Relaxed structures: Cu3AsSe4

Biaxial strain was applied to Cu3AsSe4 in the (001) plane. Positive strain is tensile. Indices refer to the conventional cell of the ordered crystal (I-42m). The atoms and the rest of the lattice relaxed, so that the only stress is the imposed one.

Cu3AsSe4 (I-42m), -1% biaxial strain in the (001) plane, relaxed in r2SCAN (VASP):
{"group": "I-42m", "cell": {"a": 5.51, "c": 11.198}, "sites": [["As", "2a", 0, 0, 0], ["Cu", "2b", 0, 0, 0.5], ["Cu", "4d", 0, 0.5, 0.25], ["Se", "8i", 0.2459, 0.2459, 0.3715]]}

Cu3AsSe4 (I-42m), -1% biaxial strain in the (001) plane, relaxed in LDA (VASP):
{"group": "I-42m", "cell": {"a": 5.433, "c": 11.02}, "sites": [["As", "2a", 0, 0, 0], ["Cu", "2b", 0, 0, 0.5], ["Cu", "4d", 0, 0.5, 0.25], ["Se", "8i", 0.2413, 0.2413, 0.3696]]}

Cu3AsSe4 (I-42m), +1% biaxial strain in the (001) plane, relaxed in r2SCAN (VASP):
{"group": "I-42m", "cell": {"a": 5.621, "c": 10.917}, "sites": [["As", "2a", 0, 0, 0], ["Cu", "2b", 0, 0, 0.5], ["Cu", "4d", 0, 0.5, 0.25], ["Se", "8i", 0.2466, 0.2466, 0.3708]]}

Cu3AsSe4 (I-42m), +1% biaxial strain in the (001) plane, relaxed in LDA (VASP):
{"group": "I-42m", "cell": {"a": 5.543, "c": 10.72}, "sites": [["As", "2a", 0, 0, 0], ["Cu", "2b", 0, 0, 0.5], ["Cu", "4d", 0, 0.5, 0.25], ["Se", "8i", 0.2418, 0.2418, 0.369]]}

Cu3AsSe4 (I-42m), +2% biaxial strain in the (001) plane, relaxed in r2SCAN (VASP):
{"group": "I-42m", "cell": {"a": 5.677, "c": 10.772}, "sites": [["As", "2a", 0, 0, 0], ["Cu", "2b", 0, 0, 0.5], ["Cu", "4d", 0, 0.5, 0.25], ["Se", "8i", 0.247, 0.247, 0.3705]]}

Cu3AsSe4 (I-42m), +2% biaxial strain in the (001) plane, relaxed in LDA (VASP):
{"group": "I-42m", "cell": {"a": 5.598, "c": 10.569}, "sites": [["As", "2a", 0, 0, 0], ["Cu", "2b", 0, 0, 0.5], ["Cu", "4d", 0, 0.5, 0.25], ["Se", "8i", 0.242, 0.242, 0.3687]]}

Cu3AsSe4 (I-42m), +2% biaxial strain in the (001) plane, other dimensions held, relaxed in r2SCAN (VASP):
{"group": "I-42m", "cell": {"a": 5.677, "c": 11.055}, "sites": [["As", "2a", 0, 0, 0], ["Cu", "2b", 0, 0, 0.5], ["Cu", "4d", 0, 0.5, 0.25], ["Se", "8i", 0.2469, 0.2469, 0.3709]]}

Cu3AsSe4 (I-42m), +2% biaxial strain in the (001) plane, other dimensions held, relaxed in LDA (VASP):
{"group": "I-42m", "cell": {"a": 5.598, "c": 10.87}, "sites": [["As", "2a", 0, 0, 0], ["Cu", "2b", 0, 0, 0.5], ["Cu", "4d", 0, 0.5, 0.25], ["Se", "8i", 0.2417, 0.2417, 0.3691]]}
